Relaxed structures: MgSn3O4

In MgSn3O4, every Mg atom was replaced by Cu, Zn or Cd. Each began in the structure of MgSn3O4, and the atoms and the lattice relaxed within its symmetry.

CuSn3O4 (P4mm), relaxed in LDA (SIESTA):
{"group": "P4mm", "cell": {"a": 3.806, "c": 8.564}, "sites": [["Cu", "1a", 0, 0, 0.0779], ["O", "2c", 0, 0.5, 0.0354], ["O", "2c", 0, 0.5, 0.4895], ["Sn", "1a", 0, 0, 0.6226], ["Sn", "1b", 0.5, 0.5, 0.3492], ["Sn", "1b", 0.5, 0.5, 0.9006]]}

ZnSn3O4 (P4mm), unstable to distortion according to a learned potential, relaxed in LDA (SIESTA):
{"group": "P4mm", "cell": {"a": 3.829, "c": 8.968}, "sites": [["O", "2c", 0, 0.5, 0.0182], ["O", "2c", 0, 0.5, 0.4979], ["Sn", "1a", 0, 0, 0.6291], ["Sn", "1b", 0.5, 0.5, 0.3702], ["Sn", "1b", 0.5, 0.5, 0.8932], ["Zn", "1a", 0, 0, 0.0754]]}

CdSn3O4 (P4mm), unstable to distortion according to a learned potential, relaxed in LDA (SIESTA):
{"group": "P4mm", "cell": {"a": 3.88, "c": 8.93}, "sites": [["Cd", "1a", 0, 0, 0.114], ["O", "2c", 0, 0.5, 0.0045], ["O", "2c", 0, 0.5, 0.4935], ["Sn", "1a", 0, 0, 0.6289], ["Sn", "1b", 0.5, 0.5, 0.3723], ["Sn", "1b", 0.5, 0.5, 0.8888]]}

CdSn3O4 (P4mm), held on the lattice of MgSn3O4, relaxed in LDA (SIESTA):
{"group": "P4mm", "cell": {"a": 3.841, "c": 9.113}, "sites": [["Cd", "1a", 0, 0, 0.1142], ["O", "2c", 0, 0.5, 0.0023], ["O", "2c", 0, 0.5, 0.4947], ["Sn", "1a", 0, 0, 0.6292], ["Sn", "1b", 0.5, 0.5, 0.3742], ["Sn", "1b", 0.5, 0.5, 0.8883]]}
